Relaxed structures: SnPtS2Se2

In SnPtS2Se2, every Sn atom was replaced by Ti, Zr or W. Each began in the structure of SnPtS2Se2, and the atoms and the lattice relaxed within its symmetry.

SnPtS2Se2 (P3m1), relaxed in rev-vdW-DF2 (VASP):
{"group": "P3m1", "cell": {"a": 3.71, "c": 11.354}, "sites": [["Pt", "1c", "2/3", "1/3", 0.138], ["S", "1a", 0, 0, 0.4809], ["S", "1b", "1/3", "2/3", 0.2415], ["Se", "1a", 0, 0, 0.0222], ["Se", "1c", "2/3", "1/3", 0.7561], ["Sn", "1b", "1/3", "2/3", 0.6113]]}

TiPtS2Se2 (P3m1), relaxed in rev-vdW-DF2 (VASP):
{"group": "P3m1", "cell": {"a": 3.56, "c": 11.42}, "sites": [["Pt", "1c", "2/3", "1/3", 0.1347], ["S", "1a", 0, 0, 0.4978], ["S", "1b", "1/3", "2/3", 0.2444], ["Se", "1a", 0, 0, 0.0114], ["Se", "1c", "2/3", "1/3", 0.7503], ["Ti", "1b", "1/3", "2/3", 0.6114]]}

ZrPtS2Se2 (P3m1), relaxed in rev-vdW-DF2 (VASP):
{"group": "P3m1", "cell": {"a": 3.677, "c": 11.45}, "sites": [["Pt", "1c", "2/3", "1/3", 0.1341], ["S", "1a", 0, 0, 0.4891], ["S", "1b", "1/3", "2/3", 0.2383], ["Se", "1a", 0, 0, 0.0177], ["Se", "1c", "2/3", "1/3", 0.7582], ["Zr", "1b", "1/3", "2/3", 0.6126]]}

TiPtS2Se2 (P3m1), held on the lattice of SnPtS2Se2, relaxed in rev-vdW-DF2 (VASP):
{"group": "P3m1", "cell": {"a": 3.71, "c": 11.359}, "sites": [["Pt", "1c", "2/3", "1/3", 0.1336], ["S", "1a", 0, 0, 0.5038], ["S", "1b", "1/3", "2/3", 0.2378], ["Se", "1a", 0, 0, 0.0176], ["Se", "1c", "2/3", "1/3", 0.7465], ["Ti", "1b", "1/3", "2/3", 0.6107]]}
